Relaxed structures: Pb2SeO4F2

Films of Pb2SeO4F2 were cut with (001) or (110) faces. Each has the bulk's composition, and bare surfaces. The in-plane lattice was held at the bulk's, and all atoms relaxed.

Pb2SeO4F2 (C2/c), relaxed in r2SCAN+rVV10 (our DFT code):
{"group": "C2/c", "cell": {"a": 14.055, "b": 4.586, "c": 8.782, "beta": 108.92}, "sites": [["F", "8f", 0.2465, 0.4505, 0.6192], ["O", "8f", 0.0073, 0.2447, 0.4051], ["O", "8f", 0.1026, 0.341, 0.7929], ["Pb", "8f", 0.1612, 0.0166, 0.0785], ["Se", "4e", 0, 0.4601, 0.25]]}

Pb2SeO4F2 (C2/c), relaxed in LDA (CP2K):
{"group": "C2/c", "cell": {"a": 13.833, "b": 4.535, "c": 8.688, "beta": 109.12}, "sites": [["F", "8f", 0.2463, 0.4511, 0.6194], ["O", "8f", 0.0065, 0.2407, 0.4082], ["O", "8f", 0.1057, 0.3367, 0.796], ["Pb", "8f", 0.162, 0.0152, 0.0783], ["Se", "4e", 0, 0.4613, 0.25]]}

The (001) surface of Pb2SeO4F2 (C2/c), 8.3 Å film, relaxed in HSE06 (our DFT code):
18
Lattice="7.5116 -0.033 0 -1.4371 4.4518 0 0 0 20.0106" pbc="T T F"
Pb 0.399 0.061 6.745
O 4.956 2.61 6.659
F 0.463 2.715 6.943
O 3.52 0.552 7.649
Se 4.697 1.641 7.957
O 6.105 0.914 8.369
F 0.993 0.012 8.933
O 4.182 2.58 9.212
Pb 1.531 3.006 9.171
O 4.05 0.077 10.798
Pb 5.264 4.103 10.839
F -0.273 2.678 11.078
O 2.127 1.743 11.642
Se 3.535 1.016 12.053
O 4.712 2.105 12.362
F -1.18 4.427 13.067
Pb 0.321 2.629 13.266
O 3.277 0.048 13.352

The (001) surface of Pb2SeO4F2 (C2/c), 8.3 Å film, relaxed in PBEsol (our DFT code):
18
Lattice="7.4615 0 0 -1.4084 4.3629 0 0 0 20.0106" pbc="T T F"
O 4.929 2.597 6.619
Pb 0.422 0.118 6.782
F 0.509 2.62 6.978
O 3.481 0.51 7.615
Se 4.657 1.624 7.932
O 6.095 0.917 8.38
F 1.023 0.09 8.98
O 4.121 2.557 9.214
Pb 1.547 2.895 9.218
O 4.068 0.086 10.797
Pb 5.233 4.112 10.793
F -0.295 2.553 11.031
O 2.093 1.726 11.631
Se 3.532 1.019 12.079
O 4.708 2.134 12.396
F 0.219 0.023 13.032
Pb 0.305 2.526 13.229
O 3.26 0.046 13.391

The (001) surface of Pb2SeO4F2 (C2/c), 8.3 Å film, relaxed in r2SCAN (our DFT code):
18
Lattice="7.4533 -0.0172 0 -1.4169 4.389 0 0 0 20.0106" pbc="T T F"
Pb 0.432 0.095 6.738
O 4.911 2.61 6.653
F 0.493 2.653 6.948
O 3.479 0.538 7.653
Se 4.659 1.637 7.958
O 6.088 0.926 8.376
F 0.998 0.025 8.941
O 4.144 2.569 9.233
Pb 1.527 2.895 9.206
O 4.03 0.07 10.777
Pb 5.23 4.132 10.804
F -0.277 2.63 11.069
O 2.086 1.713 11.635
Se 3.515 1.002 12.052
O 4.694 2.101 12.358
F 0.227 0.003 13.062
Pb 0.288 2.561 13.272
O 3.262 0.029 13.358

The (001) surface of Pb2SeO4F2 (C2/c), 8.3 Å film, relaxed in r2SCAN+rVV10 (our DFT code):
18
Lattice="7.3914 -0.0241 0 -1.4092 4.3654 0 0 0 20.0106" pbc="T T F"
Pb 0.464 0.1 6.734
O 4.867 2.609 6.668
F 0.517 2.632 6.935
O 3.448 0.53 7.669
Se 4.624 1.633 7.971
O 6.059 0.934 8.387
F 0.995 0.01 8.943
Pb 1.511 2.842 9.221
O 4.109 2.56 9.251
O 3.995 0.056 10.759
Pb 5.183 4.139 10.79
F -0.283 2.63 11.068
O 2.044 1.682 11.624
Se 3.479 0.983 12.039
O 4.656 2.085 12.341
F 0.195 0.008 13.075
O 3.237 0.007 13.343
Pb 0.248 2.54 13.277

The (001) surface of Pb2SeO4F2 (C2/c), 8.3 Å film, relaxed in LDA (CP2K):
18
Lattice="7.2777 -0.0334 0 -1.3932 4.3158 0 0 0 20.0106" pbc="T T F"
O 4.825 2.608 6.669
Pb 0.507 0.115 6.795
F 0.52 2.601 6.993
O 3.389 0.486 7.643
Se 4.561 1.608 7.97
O 6.013 0.918 8.421
F 1.013 0.044 8.979
O 4.006 2.527 9.269
Pb 1.486 2.81 9.255
O 3.969 0.047 10.742
Pb 5.096 4.08 10.755
F -0.315 2.564 11.032
O 1.963 1.656 11.59
Se 3.415 0.966 12.04
O 4.587 2.089 12.368
F 0.177 0.007 13.017
Pb 0.191 2.493 13.216
O 1.757 4.282 13.342

The (110) surface of Pb2SeO4F2 (C2/c), 8.7 Å film, relaxed in HSE06 (our DFT code):
36
Lattice="8.8485 0.0636 0 -2.2392 7.17 0 0 0 20.3978" pbc="T T F"
Pb 4.5 1.952 6.711
Pb -0.066 1.749 6.768
O 1.334 6.931 6.981
F 2.172 2.478 7.134
F 6.68 3.041 7.115
O -1.315 6.811 7.088
O 6.6 0.242 7.176
O 4.184 4.673 7.477
Se 0.064 6.513 7.928
Se 4.308 6.129 8.19
O 0.122 4.903 8.272
F 4.631 2.138 8.931
F -0.148 2.136 8.99
O 5.658 6.137 9.131
O 3.006 6.221 9.201
O 2.293 0.207 9.329
Pb 2.234 3.745 9.406
Pb 6.621 3.799 9.384
Pb -0.033 0.445 11.014
Pb 4.354 0.499 10.992
O 4.295 4.038 11.069
O 1.343 5.194 11.197
O -1.309 5.278 11.266
F 6.736 2.109 11.408
F 1.957 2.107 11.467
O 4.227 6.512 12.126
Se 0.041 5.285 12.208
Se 4.285 4.902 12.469
O 0.165 6.741 12.921
O -0.012 4.002 13.222
F -0.092 1.204 13.283
F 4.416 1.767 13.264
O 5.663 4.604 13.31
O 3.015 4.484 13.417
Pb 6.654 2.496 13.629
Pb 2.088 2.293 13.687

The (110) surface of Pb2SeO4F2 (C2/c), 8.7 Å film, relaxed in PBEsol (our DFT code):
36
Lattice="8.7614 -0.0001 0 -2.2679 7.1085 0 0 0 20.3978" pbc="T T F"
Pb 4.447 1.91 6.726
Pb -0.104 1.714 6.793
O 1.307 6.809 6.991
F 6.598 2.987 7.093
O -1.375 6.7 7.052
O 6.538 0.231 7.172
F 2.136 2.432 7.153
O 4.082 4.563 7.465
Se 0.003 6.422 7.939
Se 4.217 6.031 8.194
O 0.053 4.793 8.31
F -0.162 2.114 9.026
F 4.555 2.093 8.959
O 5.598 6.041 9.129
O 2.91 6.125 9.224
O 2.236 0.214 9.342
Pb 2.192 3.644 9.396
Pb 6.551 3.715 9.389
Pb -0.057 0.437 11.008
Pb 4.302 0.508 11.002
O 4.258 3.938 11.056
O 1.315 5.135 11.174
O -1.372 5.219 11.268
F 6.655 2.038 11.372
F 1.938 2.059 11.439
O 4.172 6.468 12.088
Se 0.008 5.229 12.203
Se 4.223 4.838 12.459
O 0.144 6.698 12.933
F 4.357 1.72 13.245
O -0.045 3.92 13.226
F -0.105 1.165 13.305
O 5.601 4.561 13.346
O 2.918 4.451 13.407
Pb 6.598 2.438 13.605
Pb 2.047 2.242 13.672

The (110) surface of Pb2SeO4F2 (C2/c), 8.7 Å film, relaxed in r2SCAN (our DFT code):
36
Lattice="8.8259 0.0048 0 -2.2806 7.0958 0 0 0 20.3978" pbc="T T F"
Pb 4.474 1.944 6.69
Pb -0.097 1.737 6.754
O 1.298 6.835 7.003
F 2.154 2.429 7.15
F 6.646 3 7.104
O -1.373 6.726 7.085
O 6.594 0.244 7.194
O 4.116 4.581 7.437
Se 0.007 6.441 7.946
Se 4.253 6.026 8.189
O 0.057 4.822 8.307
F 4.594 2.094 8.915
F -0.151 2.113 8.982
O 5.618 6.013 9.127
O 2.953 6.114 9.214
O 2.266 0.231 9.346
Pb 2.195 3.631 9.411
Pb 6.605 3.71 9.388
Pb -0.062 0.439 11.009
Pb 4.349 0.518 10.987
O 4.278 3.918 11.052
O 1.31 5.13 11.184
O -1.355 5.232 11.271
F 6.695 2.036 11.416
F 1.95 2.055 11.483
O 4.206 6.422 12.091
Se 0.01 5.218 12.209
Se 4.256 4.803 12.451
O 0.147 6.663 12.961
F 4.39 1.72 13.248
O -0.05 3.905 13.204
F -0.102 1.149 13.294
O 5.636 4.518 13.313
O 2.965 4.41 13.395
Pb 6.641 2.412 13.644
Pb 2.069 2.205 13.708

The (110) surface of Pb2SeO4F2 (C2/c), 8.7 Å film, relaxed in r2SCAN+rVV10 (our DFT code):
36
Lattice="8.7791 -0.0013 0 -2.2732 7.0326 0 0 0 20.3978" pbc="T T F"
Pb -0.104 1.731 6.747
Pb 4.457 1.937 6.682
O 1.295 6.766 7.015
F 6.612 3.001 7.096
O -1.377 6.658 7.092
O 6.555 0.261 7.207
F 2.142 2.404 7.15
O 4.082 4.536 7.436
Se 0.001 6.382 7.958
Se 4.22 5.975 8.197
O 0.052 4.765 8.328
F 4.567 2.069 8.907
F -0.151 2.087 8.977
O 5.588 5.96 9.131
O 2.926 6.058 9.225
O 2.247 0.242 9.353
Pb 2.179 3.57 9.411
Pb 6.572 3.667 9.394
Pb -0.066 0.439 11.004
Pb 4.328 0.536 10.987
O 4.26 3.865 11.045
O 1.307 5.081 11.173
O -1.355 5.179 11.266
F 6.657 2.019 11.421
F 1.939 2.037 11.49
O 4.181 6.374 12.069
Se 0.013 5.164 12.201
Se 4.232 4.757 12.44
O 0.151 6.603 12.962
F 4.365 1.703 13.248
O -0.049 3.845 13.191
F -0.106 1.106 13.302
O 5.61 4.481 13.306
O 2.938 4.373 13.382
Pb 2.049 2.169 13.716
Pb 6.611 2.375 13.651

The (110) surface of Pb2SeO4F2 (C2/c), 8.7 Å film, relaxed in LDA (CP2K):
36
Lattice="8.6902 -0.0112 0 -2.2579 6.9179 0 0 0 20.3978" pbc="T T F"
Pb 4.42 1.955 6.745
Pb -0.089 1.761 6.814
O 1.324 6.685 7.035
O -1.385 6.605 7.081
F 2.126 2.377 7.214
F 6.53 3.008 7.174
O 6.498 0.365 7.272
O 3.958 4.485 7.305
Se 0 6.314 7.97
Se 4.162 5.872 8.163
O 0.026 4.675 8.342
F 4.507 2.108 8.937
F -0.117 2.094 9.011
O 5.562 5.789 9.09
O 2.88 5.921 9.243
O 2.22 0.291 9.385
Pb 6.553 3.612 9.429
Pb 2.144 3.493 9.454
Pb 4.292 0.538 10.944
Pb -0.117 0.418 10.969
O 4.216 3.739 11.013
O 1.298 5.027 11.155
O -1.384 5.159 11.308
F 6.553 1.936 11.387
F 1.929 1.923 11.461
O 4.152 6.274 12.056
Se 0.016 5.077 12.235
Se 4.178 4.634 12.428
O -0.063 3.665 13.126
O 0.22 6.463 13.092
F -0.094 1.023 13.223
F 4.31 1.654 13.184
O 5.563 4.344 13.317
O 2.854 4.264 13.362
Pb 6.525 2.269 13.584
Pb 2.016 2.075 13.653
